Relaxed structures: Hf3ZrS8

The Zr and Hf atoms of Hf3ZrS8 were arranged in different patterns on the sites that they share. All patterns used one cell of 24 atoms with 8 of these sites, and the atoms and the lattice relaxed.

Hf3ZrS8 (R-3m), relaxed in rev-vdW-DF2 (Quantum ESPRESSO):
{"group": "R-3m", "cell": {"a": 7.284, "c": 17.953}, "sites": [["Hf", "9d", 0, 0.5, 0.5], ["S", "6c", 0, 0, 0.2472], ["S", "18h", 0.0022, 0.5011, 0.7526], ["Zr", "3b", 0, 0, 0.5]]}

Hf3ZrS8 (C2/m), relaxed in HSE06+D3 (VASP):
{"group": "C2/m", "cell": {"a": 12.572, "b": 7.259, "c": 6.484, "beta": 108.86}, "sites": [["Hf", "2a", 0, 0, 0], ["Hf", "4e", 0.25, 0.25, 0], ["S", "4i", 0.1278, 0, 0.7672], ["S", "4i", 0.1291, 0.5, 0.7663], ["S", "8j", 0.123, 0.248, 0.2337], ["Zr", "2b", 0, 0.5, 0]]}

Hf3ZrS8 (C2/m), relaxed in rev-vdW-DF2 (Quantum ESPRESSO):
{"group": "C2/m", "cell": {"a": 12.616, "b": 7.284, "c": 6.343, "beta": 109.37}, "sites": [["Hf", "2a", 0, 0, 0], ["Hf", "4e", 0.25, 0.25, 0], ["S", "4i", 0.1264, 0, 0.7583], ["S", "4i", 0.1274, 0.5, 0.7577], ["S", "8j", 0.1243, 0.2483, 0.2423], ["Zr", "2b", 0, 0.5, 0]]}

Hf3ZrS8 (C2/m), relaxed in r2SCAN+D3(BJ) (VASP):
{"group": "C2/m", "cell": {"a": 12.604, "b": 7.277, "c": 6.333, "beta": 109.38}, "sites": [["Hf", "2a", 0, 0, 0], ["Hf", "4e", 0.25, 0.25, 0], ["S", "4i", 0.1269, 0, 0.7613], ["S", "4i", 0.1283, 0.5, 0.7601], ["S", "8j", 0.1241, 0.2476, 0.2398], ["Zr", "2b", 0, 0.5, 0]]}

Hf3ZrS8 (P2/m), relaxed in HSE06+D3 (VASP):
{"group": "P2/m", "cell": {"a": 6.286, "b": 3.629, "c": 12.448, "beta": 99.59}, "sites": [["Hf", "1e", 0.5, 0.5, 0], ["Hf", "1f", 0, 0.5, 0.5], ["Hf", "1g", 0.5, 0, 0.5], ["S", "2m", 0.1283, 0, 0.3838], ["S", "2m", 0.3746, 0, 0.117], ["S", "2n", 0.1307, 0.5, 0.8825], ["S", "2n", 0.3717, 0.5, 0.6162], ["Zr", "1a", 0, 0, 0]]}

Hf3ZrS8 (P2/m), relaxed in rev-vdW-DF2 (Quantum ESPRESSO):
{"group": "P2/m", "cell": {"a": 6.308, "b": 3.642, "c": 12.151, "beta": 99.95}, "sites": [["Hf", "1e", 0.5, 0.5, 0], ["Hf", "1f", 0, 0.5, 0.5], ["Hf", "1g", 0.5, 0, 0.5], ["S", "2m", 0.1265, 0, 0.3793], ["S", "2m", 0.3759, 0, 0.1213], ["S", "2n", 0.1284, 0.5, 0.8784], ["S", "2n", 0.3735, 0.5, 0.6207], ["Zr", "1a", 0, 0, 0]]}

Hf3ZrS8 (P2/m), relaxed in r2SCAN+D3(BJ) (VASP):
{"group": "P2/m", "cell": {"a": 6.302, "b": 3.638, "c": 12.131, "beta": 99.95}, "sites": [["Hf", "1e", 0.5, 0.5, 0], ["Hf", "1f", 0, 0.5, 0.5], ["Hf", "1g", 0.5, 0, 0.5], ["S", "2m", 0.127, 0, 0.3808], ["S", "2m", 0.3765, 0, 0.1201], ["S", "2n", 0.1298, 0.5, 0.8793], ["S", "2n", 0.373, 0.5, 0.6191], ["Zr", "1a", 0, 0, 0]]}
